Relaxed structures: PtNi3

In PtNi3, a fraction x of the Ni atoms was replaced by Co. Every composition used one cell of 8 atoms with 6 of these sites, and the atoms and the lattice relaxed.

PtCo3 (Cmmm), spin-polarized, relaxed in PBEsol:
{"group": "Cmmm", "cell": {"a": 5.104, "b": 7.142, "c": 2.591}, "sites": [["Co", "2a", 0, 0, 0], ["Co", "4f", 0.25, 0.25, 0.5], ["Pt", "2b", 0, 0.5, 0]]}
